Relaxed structures from a DFT study of interstitial Si in ZrO2 (Pca21)

They can include metastable forms and reference structures, such as a clean host or a free molecule. Learned potentials proposed many of the starting structures, and made any amorphous part.

A periodic cell (O64SiZr32), relaxed in r2SCAN:
97
Lattice="10.5722 0 0 5.2861 -10.1442 0 5.2861 0 -10.1948" pbc="T T T"
Zr 10.73 -8.987 -10.189
Zr 16.038 -8.95 -10.172
Zr 13.445 -6.324 -10.174
Zr 15.996 -3.893 -10.173
Zr 18.625 -6.328 -10.112
Zr 10.838 -4.072 -10.138
O 14.648 -9.988 -8.938
O 19.916 -9.983 -8.927
O 12.035 -5.313 -8.856
O 17.292 -5.251 -8.887
O 14.651 -4.918 -8.907
O 6.723 -0.238 -8.933
O 11.998 -0.203 -8.92
O 9.38 -4.929 -8.844
O 8.67 -2.223 -8.472
O 16.6 -7.946 -8.386
O 11.294 -2.887 -8.375
O 13.939 -2.206 -8.403
O 11.263 -8.005 -8.313
O 8.655 -7.295 -8.308
O 13.96 -7.31 -8.341
O 5.987 -2.908 -8.325
Zr 13.054 -8.99 -7.665
Zr 7.8 -3.885 -7.665
Zr 5.115 -1.194 -7.653
Zr 10.412 -1.2 -7.658
Zr 18.342 -8.987 -7.628
Zr 10.421 -6.277 -7.599
Zr 15.702 -6.273 -7.643
Zr 13.046 -3.87 -7.642
O 14.426 -9.953 -6.378
O 9.166 -9.941 -6.382
O 6.515 -5.279 -6.371
O 11.792 -5.239 -6.354
O 14.439 -4.871 -6.392
O 6.511 -0.192 -6.385
O 11.767 -0.165 -6.381
O 9.124 -4.875 -6.335
O 4.526 -2.191 -5.862
O 9.813 -2.194 -5.862
O 7.223 -7.945 -5.802
O 12.514 -7.925 -5.837
O 9.856 -7.199 -5.754
O 15.147 -7.24 -5.825
O 7.193 -2.868 -5.842
O 12.477 -2.857 -5.84
Zr 10.759 -8.895 -5.17
Zr 5.432 -3.898 -5.234
Zr 16.004 -8.939 -5.104
Zr 8.057 -6.221 -5.052
Zr 13.379 -6.223 -5.087
Zr 10.704 -3.892 -5.105
Zr 8.076 -1.182 -5.107
Zr 13.335 -1.162 -5.092
O 9.27 -9.72 -3.891
O 14.667 -4.875 -3.884
O 6.694 -0.098 -3.867
O 14.604 -9.938 -3.831
O 11.943 -5.289 -3.834
O 6.681 -5.136 -3.806
O 9.335 -4.854 -3.804
O 11.927 -0.113 -3.84
O 11.232 -2.805 -3.359
O 5.807 -2.647 -3.367
O 5.981 -7.882 -3.273
O 13.917 -7.218 -3.266
O 8.535 -2.181 -3.257
O 3.275 -1.914 -3.267
O 11.256 -7.964 -3.243
O 8.574 -7.167 -3.188
Zr 5.088 -0.769 -2.655
Zr 7.687 -8.892 -2.558
Zr 13.083 -8.905 -2.553
Zr 10.402 -6.229 -2.557
Zr 10.371 -1.164 -2.569
Zr 5.12 -6.19 -2.476
Zr 7.73 -3.906 -2.451
Zr 12.909 -3.871 -2.507
Si 4.741 -3.388 -2.264
O 14.421 -9.967 -1.279
O 9.158 -9.9 -1.285
O 9.163 -4.87 -1.259
O 1.207 -0.212 -1.297
O 6.509 -0.167 -1.279
O 6.65 -5.538 -1.157
O 11.738 -5.278 -1.225
O 3.77 -5.046 -1.121
O 4.654 -2.231 -0.937
O 12.514 -7.985 -0.719
O 4.576 -7.336 -0.705
O 9.895 -7.266 -0.709
O 1.91 -2.868 -0.688
O 9.859 -2.194 -0.743
O 7.263 -8.071 -0.628
O 7.257 -2.954 -0.649
Zr 2.793 -1.168 -0.042
Zr 8.093 -1.195 -0.011

A periodic cell (O64SiZr32), relaxed in r2SCAN:
97
Lattice="10.5722 0 0 5.2861 -10.1442 0 5.2861 0 -10.1948" pbc="T T T"
Zr 13.402 -6.299 -10.192
Zr 10.833 -4.007 -10.167
Zr 15.956 -3.868 -10.192
Zr 18.685 -6.336 -10.139
O 19.899 -9.971 -8.96
O 17.265 -5.28 -8.995
O 14.627 -9.97 -8.947
O 12.029 -5.29 -8.865
O 9.361 -4.913 -8.853
O 14.635 -4.901 -8.917
O 6.704 -0.238 -8.942
O 11.97 -0.208 -8.941
O 11.268 -7.99 -8.362
O 16.58 -7.956 -8.407
O 8.653 -7.286 -8.356
O 13.943 -7.302 -8.361
O 5.969 -2.917 -8.357
O 8.634 -2.197 -8.403
O 13.912 -2.191 -8.397
O 11.28 -2.897 -8.317
Zr 13.049 -8.99 -7.683
Zr 18.32 -8.987 -7.671
Zr 15.681 -6.28 -7.68
Zr 7.773 -3.906 -7.729
Zr 5.108 -1.185 -7.686
Zr 10.388 -1.196 -7.675
Zr 10.432 -6.271 -7.632
Zr 13.04 -3.859 -7.618
O 14.416 -9.959 -6.39
O 9.16 -9.942 -6.429
O 6.52 -5.287 -6.437
O 11.783 -5.245 -6.358
O 9.12 -4.87 -6.381
O 14.438 -4.881 -6.388
O 6.498 -0.193 -6.399
O 11.777 -0.181 -6.414
O 12.511 -7.907 -5.857
O 7.222 -2.888 -5.88
O 4.516 -2.204 -5.899
O 7.206 -7.97 -5.844
O 9.844 -7.203 -5.796
O 15.137 -7.248 -5.84
O 12.461 -2.876 -5.773
O 9.843 -2.163 -5.806
Zr 10.75 -8.896 -5.185
Zr 5.472 -3.887 -5.238
Zr 10.622 -3.922 -5.169
Zr 13.353 -1.149 -5.156
Zr 15.994 -8.967 -5.136
Zr 8.028 -6.233 -5.118
Zr 13.402 -6.229 -5.096
Zr 8.06 -1.191 -5.112
O 9.3 -9.713 -3.923
O 11.807 -5.33 -3.857
O 9.251 -4.893 -3.857
O 14.755 -4.904 -3.888
O 11.888 -0.227 -3.877
O 6.716 -0.082 -3.886
O 14.593 -9.934 -3.848
O 6.67 -5.226 -3.85
O 5.833 -2.719 -3.421
O 5.967 -7.986 -3.307
O 11.248 -7.967 -3.261
O 8.506 -7.238 -3.25
O 13.906 -7.202 -3.29
O 8.532 -2.164 -3.261
O 3.323 -1.779 -3.294
O 11.088 -3.04 -3.178
Zr 5.16 -0.86 -2.674
Zr 7.694 -9.005 -2.587
Zr 13.078 -8.888 -2.568
Zr 10.223 -6.331 -2.6
Si 12.204 -4.177 -2.638
Zr 10.328 -1.174 -2.581
Zr 5.18 -6.268 -2.513
Zr 7.588 -3.887 -2.493
Zr 3.944 -3.439 -2.346
O 11.637 -5.191 -1.391
O 14.429 -9.988 -1.32
O 9.17 -9.924 -1.312
O 9.103 -4.872 -1.277
O 1.209 -0.243 -1.321
O 6.532 -0.158 -1.288
O 6.624 -5.507 -1.187
O 3.944 -5.069 -1.09
O 4.546 -7.407 -0.761
O 4.6 -2.2 -0.772
O 7.244 -8.06 -0.7
O 12.479 -7.941 -0.744
O 9.856 -7.269 -0.731
O 1.961 -2.917 -0.717
O 7.228 -2.914 -0.677
O 9.863 -2.165 -0.719
Zr 5.465 -9.012 -0.027
Zr 10.723 -8.967 -0.008
Zr 2.788 -1.215 -0.05
Zr 8.075 -1.186 -0.029

A periodic cell (O64SiZr32, charge -2), relaxed in r2SCAN:
97
Lattice="10.5722 0 0 5.2861 -10.1442 0 5.2861 0 -10.1948" pbc="T T T"
Zr 15.971 -8.937 -10.173
Zr 15.988 -3.823 -10.171
Zr 8.071 -1.164 -10.17
Zr 10.762 -3.846 -10.123
O 19.806 -9.965 -8.975
O 14.702 -5.016 -9.043
O 14.619 -9.976 -8.922
O 12.018 -5.564 -8.936
O 17.305 -5.218 -8.912
O 9.384 -4.891 -8.896
O 6.663 -0.224 -8.92
O 11.957 -0.223 -8.926
O 13.863 -7.386 -8.687
O 14.12 -2.291 -8.705
O 8.686 -2.216 -8.37
O 11.017 -8.202 -8.344
O 16.503 -7.946 -8.349
O 8.547 -7.259 -8.343
O 6.03 -2.862 -8.35
O 11.391 -2.911 -8.299
Zr 18.283 -8.994 -7.663
Zr 7.775 -3.895 -7.658
Zr 10.405 -1.173 -7.666
Zr 5.055 -1.13 -7.694
Zr 10.31 -6.364 -7.601
Si 12.896 -6.259 -7.637
Zr 15.635 -6.208 -7.595
Zr 12.893 -8.9 -7.542
Zr 13.245 -3.364 -7.22
O 14.416 -9.939 -6.395
O 9.203 -9.826 -6.383
O 6.544 -5.272 -6.364
O 11.827 -5.129 -6.421
O 9.13 -4.895 -6.362
O 6.477 -0.229 -6.352
O 11.736 -0.124 -6.357
O 14.614 -4.698 -6.219
O 4.499 -2.229 -5.953
O 7.237 -7.969 -5.787
O 15.185 -7.233 -5.786
O 7.231 -2.872 -5.811
O 9.866 -2.167 -5.812
O 9.909 -7.201 -5.71
O 12.566 -8.137 -5.48
O 12.462 -2.918 -5.376
Zr 13.361 -1.11 -5.152
Zr 15.982 -8.949 -5.089
Zr 8.057 -6.258 -5.087
Zr 13.438 -6.222 -5.088
Zr 5.504 -3.858 -5.083
Zr 10.676 -3.896 -5.076
Zr 8.076 -1.134 -5.127
Zr 10.72 -8.976 -5.049
O 9.309 -9.94 -3.809
O 14.585 -9.935 -3.845
O 11.951 -5.299 -3.829
O 6.684 -5.242 -3.804
O 9.294 -4.869 -3.843
O 14.62 -4.872 -3.768
O 6.651 -0.231 -3.795
O 11.935 -0.177 -3.824
O 5.958 -7.933 -3.275
O 5.96 -2.85 -3.263
O 8.604 -2.156 -3.307
O 11.212 -7.989 -3.182
O 8.585 -7.217 -3.22
O 13.92 -7.236 -3.201
O 3.335 -2.152 -3.209
O 11.181 -2.951 -3.15
Zr 7.72 -8.957 -2.561
Zr 12.999 -8.935 -2.575
Zr 10.422 -6.213 -2.598
Zr 13.023 -3.858 -2.559
Zr 7.74 -3.831 -2.579
Zr 10.399 -1.173 -2.587
Zr 5.093 -6.232 -2.507
Zr 5.079 -1.169 -2.524
O 9.169 -4.809 -1.358
O 9.11 -9.948 -1.259
O 14.422 -9.922 -1.323
O 6.495 -5.207 -1.258
O 11.767 -5.248 -1.258
O 1.208 -0.193 -1.279
O 6.466 -0.151 -1.263
O 3.843 -4.851 -1.245
O 7.149 -7.928 -0.805
O 9.867 -7.268 -0.826
O 7.191 -2.861 -0.773
O 9.867 -2.149 -0.819
O 12.498 -7.95 -0.693
O 4.562 -7.226 -0.679
O 1.949 -2.877 -0.692
O 4.599 -2.187 -0.664
Zr 8.149 -6.23 -0.235
Zr 8.091 -1.162 -0.078
Zr 5.405 -8.963 -0.027
Zr 13.345 -6.226 0

A periodic cell (O64SiZr32, charge -1, atomic moments summing to 0.8 μB), relaxed in r2SCAN:
97
Lattice="10.5722 0 0 5.2861 -10.1442 0 5.2861 0 -10.1948" pbc="T T T"
Zr 10.813 -9.002 -10.16
Zr 16.161 -8.921 -10.095
Zr 8.018 -1.117 -10.122
O 17.264 -5.289 -8.964
O 9.336 -4.869 -8.956
O 14.597 -4.895 -8.951
O 14.69 -10.127 -8.875
O 19.897 -9.93 -8.925
O 11.925 -5.228 -8.947
O 6.525 -0.439 -8.861
O 12.039 -0.185 -8.894
O 11.273 -7.979 -8.359
O 8.611 -7.238 -8.366
O 11.275 -2.882 -8.41
O 8.614 -2.245 -8.352
O 13.896 -2.197 -8.367
O 5.928 -2.992 -8.311
O 16.525 -7.957 -8.25
Zr 13.067 -8.91 -7.684
Zr 10.396 -6.242 -7.692
Zr 7.742 -3.912 -7.675
Zr 13.04 -3.905 -7.666
Zr 18.382 -8.968 -7.626
Zr 15.669 -6.217 -7.597
Zr 5.082 -1.22 -7.641
Zr 10.433 -1.229 -7.619
O 13.754 -6.974 -7.493
O 9.158 -9.974 -6.365
O 14.457 -9.912 -6.382
O 6.533 -5.283 -6.387
O 11.788 -5.251 -6.409
O 9.165 -4.882 -6.411
O 14.5 -4.741 -6.371
O 6.519 -0.183 -6.384
O 11.814 -0.2 -6.397
O 9.886 -7.262 -5.875
O 12.486 -2.882 -5.856
O 7.287 -8.027 -5.754
O 7.228 -2.898 -5.798
O 4.592 -2.161 -5.75
O 9.853 -2.175 -5.801
O 12.503 -8.061 -5.61
O 15.33 -7.126 -5.597
Zr 15.995 -8.972 -5.153
Zr 13.421 -6.301 -5.23
Zr 10.736 -8.963 -5.097
Zr 8.103 -6.254 -5.145
Zr 5.449 -3.902 -5.113
Zr 10.728 -3.905 -5.121
Zr 13.377 -1.221 -5.123
Zr 8.068 -1.145 -5.142
O 11.994 -5.275 -3.891
O 9.327 -4.876 -3.88
O 11.926 -0.241 -3.901
O 9.317 -9.973 -3.804
O 14.61 -9.94 -3.842
O 6.707 -5.258 -3.846
O 14.624 -4.871 -3.833
O 6.68 -0.214 -3.824
O 8.661 -7.266 -3.377
O 5.955 -7.99 -3.32
O 5.962 -2.86 -3.267
O 11.25 -2.899 -3.284
O 3.316 -2.173 -3.264
O 8.611 -2.153 -3.283
O 11.233 -7.992 -3.225
O 13.896 -7.235 -3.243
Zr 7.693 -8.962 -2.797
Zr 13.037 -8.949 -2.578
Zr 5.098 -6.273 -2.589
Zr 10.416 -6.244 -2.607
Zr 13.031 -3.905 -2.596
Zr 7.749 -3.843 -2.616
Zr 5.126 -1.188 -2.562
Zr 10.384 -1.173 -2.566
O 9.213 -4.741 -1.37
O 1.235 -0.155 -1.353
O 14.427 -9.949 -1.297
O 11.81 -5.255 -1.318
O 6.452 -5.155 -1.341
O 3.859 -4.846 -1.298
O 6.495 -0.189 -1.279
O 9.046 -9.656 -1.182
O 7.213 -7.752 -1.067
O 9.813 -7.162 -0.805
O 12.528 -7.909 -0.742
O 4.625 -7.245 -0.708
O 1.913 -2.869 -0.732
O 7.21 -2.859 -0.741
O 4.541 -2.081 -0.746
O 9.877 -2.142 -0.702
Zr 8.04 -5.92 -0.095
Si 8.382 -8.437 -0.033
Zr 13.407 -6.232 -0.039
Zr 10.778 -3.864 -0.032
Zr 5.392 -3.808 -0.047
Zr 8.095 -1.154 -0.022

A periodic cell (O64SiZr32, charge +1, atomic moments summing to 0.8 μB), relaxed in r2SCAN:
97
Lattice="10.5722 0 0 5.2861 -10.1442 0 5.2861 0 -10.1948" pbc="T T T"
Si 16.454 -6.766 -10.132
Zr 13.406 -6.249 -10.131
Zr 18.891 -6.221 -10.105
Zr 15.989 -3.972 -10.125
O 14.597 -10.011 -8.906
O 19.918 -9.94 -8.936
O 11.991 -5.277 -8.902
O 9.434 -4.871 -8.866
O 6.704 -0.188 -8.927
O 11.963 -0.232 -8.938
O 17.386 -5.127 -8.823
O 14.49 -4.633 -8.812
O 16.513 -7.887 -8.683
O 11.281 -7.955 -8.394
O 13.902 -7.232 -8.359
O 11.256 -2.875 -8.365
O 5.981 -2.826 -8.376
O 8.621 -2.193 -8.381
O 8.682 -7.282 -8.327
O 13.868 -2.091 -8.295
Zr 13.031 -8.955 -7.654
Zr 18.328 -8.975 -7.695
Zr 15.618 -6.118 -7.698
Zr 10.454 -6.266 -7.597
Zr 7.785 -3.837 -7.573
Zr 12.991 -3.833 -7.618
Zr 5.106 -1.172 -7.645
Zr 10.379 -1.216 -7.614
O 14.405 -9.958 -6.365
O 9.11 -9.908 -6.384
O 9.128 -4.898 -6.354
O 6.489 -0.172 -6.377
O 11.763 -0.162 -6.394
O 6.46 -5.228 -6.345
O 11.778 -5.228 -6.337
O 14.4 -4.864 -6.337
O 17.724 -7.922 -5.956
O 12.46 -7.933 -5.865
O 15.107 -7.28 -5.883
O 9.855 -7.235 -5.762
O 7.179 -2.861 -5.784
O 12.451 -2.841 -5.787
O 4.56 -2.157 -5.793
O 9.812 -2.205 -5.834
Zr 8.024 -6.261 -5.153
Zr 10.713 -8.967 -5.113
Zr 15.985 -8.944 -5.12
Zr 13.383 -6.279 -5.107
Zr 5.412 -3.884 -5.087
Zr 10.711 -3.871 -5.088
Zr 8.057 -1.168 -5.086
Zr 13.354 -1.154 -5.123
O 9.328 -9.975 -3.826
O 14.619 -9.965 -3.822
O 6.698 -5.277 -3.816
O 11.964 -5.28 -3.804
O 9.299 -4.87 -3.85
O 14.62 -4.915 -3.818
O 6.68 -0.193 -3.831
O 11.972 -0.203 -3.828
O 6.014 -7.955 -3.325
O 11.306 -7.972 -3.316
O 8.623 -7.294 -3.33
O 13.933 -7.295 -3.298
O 11.254 -2.917 -3.251
O 3.328 -2.244 -3.297
O 8.612 -2.201 -3.265
O 5.98 -2.936 -3.238
Zr 10.354 -6.277 -2.736
Zr 7.744 -8.976 -2.554
Zr 13.051 -8.973 -2.563
Zr 5.144 -6.257 -2.571
Zr 13.047 -3.909 -2.563
Zr 5.089 -1.253 -2.607
Zr 10.378 -1.207 -2.552
Zr 7.768 -3.922 -2.536
O 9.097 -10.072 -1.301
O 14.423 -9.976 -1.271
O 6.517 -5.291 -1.266
O 9.174 -4.992 -1.293
O 3.908 -4.847 -1.287
O 6.548 -0.331 -1.333
O 1.199 -0.223 -1.277
O 11.735 -5.507 -1.21
O 9.946 -7.506 -0.872
O 4.593 -7.328 -0.801
O 7.269 -7.963 -0.731
O 12.382 -7.984 -0.687
O 12.485 -2.997 -0.741
O 7.254 -2.948 -0.684
O 4.584 -2.179 -0.697
O 9.855 -2.245 -0.722
Zr 10.68 -9.369 -0.069
Zr 5.469 -8.984 -0.011
Zr 5.473 -3.899 -0.011
Zr 2.73 -1.282 -0.001
Zr 8.138 -1.244 -0.004

A periodic cell (O64SiZr32, charge +4), relaxed in HSE06:
97
Lattice="10.5722 0 0 5.2861 -10.1442 0 5.2861 0 -10.1948" pbc="T T T"
Zr 18.712 -6.18 -10.17
Zr 13.295 -6.056 -10.191
Zr 10.734 -3.838 -10.184
Zr 8.002 -1.393 -10.18
Zr 13.484 -1.264 -10.154
Zr 10.716 -8.934 -10.107
Zr 16.575 -8.919 -10.113
Si 13.874 -8.769 -9.99
O 12.63 -9.749 -9.201
O 14.996 -9.807 -9.053
O 12.003 -5.189 -8.881
O 17.33 -5.137 -8.886
O 14.663 -5.007 -8.909
O 9.381 -4.854 -8.886
O 14.981 -0.003 -8.857
O 12.341 -0.059 -8.839
O 13.875 -7.535 -8.71
O 6.174 -2.629 -8.621
O 8.727 -7.335 -8.501
O 16.774 -7.8 -8.374
O 11.343 -2.765 -8.448
O 14.024 -2.348 -8.405
O 8.692 -2.14 -8.417
O 11.296 -7.883 -8.279
Zr 10.438 -1.148 -7.657
Zr 10.362 -6.264 -7.61
Zr 15.735 -6.259 -7.628
Zr 13.007 -3.874 -7.572
Zr 7.8 -3.84 -7.627
Zr 5.095 -1.361 -7.464
Zr 18.46 -8.837 -7.426
Zr 13.037 -8.739 -7.259
O 6.434 -0.093 -6.459
O 14.364 -10.056 -6.381
O 6.435 -5.26 -6.35
O 14.399 -4.946 -6.352
O 9.062 -10.079 -6.253
O 11.713 -5.256 -6.327
O 9.054 -4.932 -6.33
O 11.698 -0.138 -6.345
O 14.8 -7.493 -6.168
O 9.621 -7.434 -5.952
O 7.024 -2.794 -5.979
O 12.405 -2.878 -5.854
O 9.761 -2.283 -5.949
O 17.599 -7.886 -5.788
O 4.436 -2.308 -5.78
O 12.276 -7.865 -5.64
Zr 15.919 -8.979 -5.102
Zr 5.405 -3.941 -5.052
Zr 10.645 -3.884 -5.073
Zr 8.051 -1.251 -5.118
Zr 10.604 -9.006 -5.028
Zr 8.047 -6.26 -5.035
Zr 13.328 -6.205 -5.038
Zr 13.274 -1.268 -5.013
O 6.657 -0.225 -3.874
O 14.587 -10.01 -3.828
O 11.938 -5.308 -3.777
O 6.687 -5.234 -3.794
O 9.347 -4.968 -3.797
O 14.594 -4.925 -3.812
O 11.91 -0.192 -3.832
O 9.284 -10.011 -3.709
O 13.982 -7.337 -3.392
O 11.288 -2.858 -3.352
O 8.643 -2.28 -3.401
O 5.981 -7.938 -3.303
O 8.645 -7.334 -3.293
O 5.995 -2.87 -3.292
O 3.341 -2.237 -3.252
O 11.235 -8.022 -3.222
Zr 7.676 -9.005 -2.633
Zr 13.068 -9.016 -2.628
Zr 12.999 -3.924 -2.571
Zr 5.096 -6.277 -2.521
Zr 10.41 -6.328 -2.542
Zr 7.766 -3.879 -2.54
Zr 5.125 -1.237 -2.529
Zr 10.378 -1.195 -2.533
O 6.488 -5.241 -1.251
O 9.149 -4.977 -1.274
O 3.843 -4.878 -1.268
O 1.09 -0.176 -1.252
O 6.538 -0.224 -1.274
O 14.383 -9.98 -1.235
O 11.732 -5.31 -1.23
O 8.884 -9.9 -1.117
O 12.64 -7.826 -0.896
O 7.206 -2.885 -0.754
O 12.426 -2.936 -0.845
O 9.806 -2.304 -0.841
O 7.331 -7.943 -0.694
O 4.658 -7.242 -0.734
O 4.511 -2.177 -0.747
O 9.776 -7.611 -0.575
Zr 10.734 -3.912 -0.002

A periodic cell (O64SiZr32, charge +3, net moment 1 μB), relaxed in HSE06:
97
Lattice="10.5722 0 0 5.2861 -10.1442 0 5.2861 0 -10.1948" pbc="T T T"
O 9.259 -4.847 -8.952
O 6.654 -0.188 -8.968
O 14.653 -10.037 -8.935
O 19.915 -9.939 -8.923
O 17.254 -5.25 -8.923
O 14.632 -4.977 -8.924
O 11.978 -0.227 -8.93
O 12.122 -5.507 -8.766
O 16.489 -7.965 -8.398
O 13.801 -7.402 -8.39
O 8.517 -7.318 -8.447
O 11.279 -3.005 -8.379
O 5.953 -2.875 -8.384
O 8.608 -2.171 -8.375
O 13.92 -2.2 -8.403
O 11.327 -7.774 -8.175
Zr 13.127 -9.305 -7.669
Zr 7.681 -3.837 -7.657
Zr 18.255 -9.025 -7.636
Zr 9.953 -6.236 -7.625
Zr 15.719 -6.246 -7.586
Zr 13.125 -3.855 -7.631
Zr 10.433 -1.287 -7.642
Zr 5.073 -1.181 -7.646
Si 12.526 -6.711 -7.512
O 14.444 -10.056 -6.351
O 9.1 -9.978 -6.389
O 11.732 -5.471 -6.441
O 6.499 -0.166 -6.391
O 11.762 -0.22 -6.374
O 6.483 -5.25 -6.346
O 9.04 -4.9 -6.349
O 14.52 -4.728 -6.29
O 12.588 -7.824 -6.125
O 17.748 -7.962 -5.852
O 12.488 -2.943 -5.861
O 9.735 -7.306 -5.822
O 15.181 -7.257 -5.817
O 7.185 -2.855 -5.84
O 9.851 -2.263 -5.838
O 4.563 -2.146 -5.823
Zr 10.685 -8.965 -5.128
Zr 16.027 -8.966 -5.078
Zr 10.721 -3.913 -5.083
Zr 5.46 -3.84 -5.072
Zr 13.361 -1.21 -5.099
Zr 8.008 -6.288 -5.015
Zr 13.512 -6.179 -5.045
Zr 8.097 -1.237 -5.044
O 9.359 -9.944 -3.854
O 12.032 -5.218 -3.853
O 6.709 -0.153 -3.855
O 14.65 -9.985 -3.818
O 6.713 -5.222 -3.765
O 9.375 -4.92 -3.832
O 14.684 -4.889 -3.778
O 12.008 -0.17 -3.828
O 11.33 -7.9 -3.44
O 6.027 -7.927 -3.3
O 13.978 -7.295 -3.296
O 11.283 -2.868 -3.329
O 6.019 -2.835 -3.264
O 3.356 -2.187 -3.294
O 8.647 -2.208 -3.275
O 8.636 -7.263 -3.231
Zr 13.046 -8.958 -2.579
Zr 10.435 -6.269 -2.595
Zr 13.047 -3.869 -2.559
Zr 5.121 -1.159 -2.582
Zr 10.42 -1.198 -2.558
Zr 7.754 -8.97 -2.547
Zr 5.13 -6.269 -2.508
Zr 7.758 -3.863 -2.523
O 9.134 -9.985 -1.285
O 14.437 -9.943 -1.282
O 11.764 -5.25 -1.296
O 3.833 -4.901 -1.284
O 9.156 -4.882 -1.302
O 1.197 -0.18 -1.292
O 6.503 -0.187 -1.296
O 6.501 -5.252 -1.202
O 12.441 -7.933 -0.813
O 9.832 -7.299 -0.766
O 4.546 -2.22 -0.757
O 7.156 -7.958 -0.731
O 4.536 -7.268 -0.703
O 1.897 -2.885 -0.749
O 7.192 -2.886 -0.702
O 9.836 -2.199 -0.747
Zr 5.395 -8.98 -0.062
Zr 8.127 -6.272 -0.146
Zr 13.293 -6.238 -0.072
Zr 2.787 -1.216 -0.051
Zr 10.732 -8.979 -0.015
Zr 5.399 -3.85 -0.028
Zr 10.703 -3.899 -0.005
Zr 8.093 -1.181 -0.034

A periodic cell (O64SiZr32, charge +2), relaxed in HSE06:
97
Lattice="10.5722 0 0 5.2861 -10.1442 0 5.2861 0 -10.1948" pbc="T T T"
Zr 16.009 -8.969 -10.192
O 6.648 -0.201 -8.975
O 14.661 -10.068 -8.933
O 19.917 -9.948 -8.921
O 17.245 -5.246 -8.934
O 14.607 -4.977 -8.946
O 9.268 -4.856 -8.947
O 11.985 -0.218 -8.923
O 12.077 -5.518 -8.8
O 13.82 -7.498 -8.516
O 16.491 -7.951 -8.388
O 8.555 -7.313 -8.434
O 11.279 -3.007 -8.386
O 5.949 -2.884 -8.38
O 8.604 -2.186 -8.369
O 13.917 -2.227 -8.383
O 11.384 -7.769 -8.153
Zr 13.109 -9.315 -7.675
Zr 7.678 -3.865 -7.66
Zr 18.255 -9.002 -7.637
Zr 10.03 -6.223 -7.617
Zr 15.629 -6.237 -7.564
Zr 13.11 -3.943 -7.603
Zr 10.441 -1.298 -7.642
Zr 5.053 -1.204 -7.639
Si 12.675 -6.692 -7.538
O 9.101 -9.96 -6.392
O 14.444 -10.045 -6.35
O 11.665 -5.362 -6.403
O 6.483 -5.26 -6.354
O 9.032 -4.902 -6.358
O 6.501 -0.183 -6.392
O 11.761 -0.213 -6.376
O 14.575 -4.619 -6.243
O 12.593 -7.84 -6.104
O 7.18 -7.97 -5.838
O 9.751 -7.295 -5.817
O 15.181 -7.241 -5.8
O 7.199 -2.859 -5.836
O 12.492 -2.918 -5.845
O 9.85 -2.248 -5.838
O 4.593 -2.096 -5.778
Zr 10.699 -8.96 -5.139
Zr 16.024 -8.97 -5.081
Zr 13.502 -6.137 -5.115
Zr 10.716 -3.905 -5.084
Zr 5.485 -3.826 -5.054
Zr 13.367 -1.207 -5.101
Zr 8.005 -6.278 -5.04
Zr 8.097 -1.228 -5.048
O 6.714 -0.149 -3.852
O 14.651 -9.987 -3.816
O 9.36 -9.93 -3.85
O 6.711 -5.218 -3.775
O 12.027 -5.223 -3.85
O 9.365 -4.915 -3.84
O 14.675 -4.882 -3.769
O 12.003 -0.171 -3.832
O 11.315 -7.911 -3.425
O 6.014 -7.933 -3.306
O 13.959 -7.294 -3.311
O 11.283 -2.871 -3.307
O 3.35 -2.179 -3.278
O 8.649 -2.21 -3.28
O 8.621 -7.253 -3.237
O 6.023 -2.826 -3.24
Zr 7.752 -8.967 -2.559
Zr 13.045 -8.945 -2.574
Zr 10.433 -6.264 -2.61
Zr 13.049 -3.878 -2.562
Zr 10.415 -1.203 -2.554
Zr 5.116 -1.147 -2.576
Zr 5.103 -6.277 -2.526
Zr 7.758 -3.864 -2.527
O 9.121 -9.986 -1.28
O 14.428 -9.954 -1.276
O 11.761 -5.258 -1.298
O 3.828 -4.91 -1.275
O 9.156 -4.884 -1.313
O 1.191 -0.186 -1.295
O 6.488 -0.184 -1.284
O 6.495 -5.256 -1.225
O 7.138 -7.96 -0.763
O 12.443 -7.936 -0.795
O 9.83 -7.303 -0.795
O 4.55 -2.228 -0.752
O 4.529 -7.282 -0.715
O 1.901 -2.896 -0.74
O 7.199 -2.894 -0.701
O 9.838 -2.203 -0.741
Zr 8.115 -6.285 -0.178
Zr 5.39 -8.991 -0.067
Zr 13.296 -6.241 -0.05
Zr 5.407 -3.863 -0.025
Zr 10.703 -3.907 -0.006
Zr 2.791 -1.231 -0.047
Zr 8.09 -1.197 -0.009
